Relaxed structures: TiSi2

In TiSi2, one Si atom in 20 (12-fold site) was replaced by Al or As. All runs used one cell of 30 atoms, in which the atoms and the lattice relaxed.

As substituting for Si (12-fold site) in TiSi2 (C2/c), 1 in 20, relaxed in PBEsol (VASP):
30
Lattice="1.7604 6.7092 3.5611 -1.7604 6.7092 -3.5611 -7.0382 0 3.5593" pbc="T T T"
Si -1.768 3.331 -0.892
Si -3.526 5.895 -0.892
Ti -1.759 8.087 -0.893
Si -1.76 0.788 0.891
Si -3.519 3.341 0.889
Si -0.006 3.333 0.894
Ti -5.277 5.31 0.895
Ti -1.761 5.31 0.884
Si -3.519 7.495 0.889
Si -7.033 7.63 0.852
Si -0.006 7.63 0.927
Si -5.272 10.06 0.894
Si -1.767 10.06 0.885
Ti -3.519 12.032 0.889
Ti -0.001 12.018 0.889
Ti -7.038 1.367 2.669
Ti -3.508 1.373 2.665
Si -5.271 3.331 2.671
Si -1.764 3.353 2.67
As -7.038 5.943 2.669
Si -3.512 5.895 2.671
Si -0.003 5.92 2.653
Ti -5.28 8.087 2.672
Ti -1.77 8.083 2.675
Si -7.038 10.066 2.669
Si -3.514 10.063 2.67
Si -5.275 12.629 2.687
Si -3.518 7.497 4.449
Si -5.272 10.042 4.446
Ti -5.277 5.308 4.451
